Magnetic moments of Hf9Mn8Ni3 (I4/m)

The starting structure is that of Hf9Ni11 (I4/m), with the Ni on one of its sites replaced by Mn.

VASP relaxed the atoms and the lattice in PBE, with PBE PAW potentials (Mn_pv, Ni_pv, Hf_pv), a 520 eV cutoff, Gaussian smearing of 0.1 eV and 5×5×5 k-points along the computed cell's own vectors. The spins are collinear and spin–orbit coupling is left out, so no moment has an orbital part. An atom's moment is the part within a sphere round it, so the atoms' moments needn't add up to the cell's. In a test, such moments on V to Ni lay typically 0.2 to 0.4 μB from measured ordered moments. In a test, a search of spin orders like the one below ended with antiparallel spins for three in four known antiferromagnets, and with parallel ones for seven in eight ferromagnets.

Computing times, on virtual CPUs of a shared Intel Xeon server
Method | k-points | Work | Runs | Total CPU time
PBE (VASP) | 5×5×5 | 1 cell of 20 atoms, relaxed | 4 | 12 h
A total includes any relaxation, mostly from another method's geometry, and further runs for band edges, spin states, other properties or references, whose cells and meshes can differ.

The PBE formation energy is against the pure elements, each relaxed by the same method, and has no fitted corrections. In a test on known compounds, such values lay typically 0.05 eV per atom from measured enthalpies, and over 0.18 in one case of ten. It doesn't show whether the crystal is stable against other compounds.

Property | Method and value
Net spin moment of the 20-atom cell | PBE gives 7.09 μB
Formation energy | PBE gives −0.138 eV/atom
Volume | PBE gives 15.42 Å³ per atom

In PBE the state given has parallel spins, and no gap or one of under 0.1 eV. Its spins started with sizes of 4 μB on Mn and 1.5 μB on Ni. The crystal was first relaxed from a start with parallel spins, and two other patterns of signs were then tried at that geometry. The first state is the one given. The nearest other had parallel spins, with a net moment of 0.92 μB for this cell, and lay 12 meV per atom of Mn or Ni above it. An order that wasn't tried may lie lower. The relaxation kept the symmetry of the atoms and their starting spins. Any distortions of under 0.02 Å were then averaged out.

The crystal is tetragonal (I4/m). Its 20-atom cell in fractional coordinates:
a, b, c = 7.661, 7.661, 7.661 Å; α, β, γ = 99.87°, 99.87°, 131.08°
Mn 0.6532 0.5567 0.6976
Mn 0.8591 0.9557 0.3024
Mn 0.9557 0.6532 0.0965
Mn 0.5567 0.8591 0.9035
Mn 0.3468 0.4433 0.3024
Mn 0.1409 0.0443 0.6976
Mn 0.0443 0.3468 0.9035
Mn 0.4433 0.1409 0.0965
Ni 0.5 0.5 0
Ni 0.25 0.75 0.5
Ni 0.75 0.25 0.5
Hf 0 0 0
Hf 0.7004 0.9022 0.6026
Hf 0.2996 0.0978 0.3974
Hf 0.0978 0.7004 0.7982
Hf 0.9022 0.2996 0.2018
Hf 0.782 0.5963 0.3783
Hf 0.218 0.4037 0.6217
Hf 0.4037 0.782 0.1857
Hf 0.5963 0.218 0.8143

Spin moments in μB, in the same order of atoms:
PBE: 1.05 1.05 1.05 1.05 1.05 1.05 1.05 1.05 0.76 −0.02 −0.02 −0.21 −0.21 −0.21 −0.21 −0.21 −0.17 −0.17 −0.17 −0.17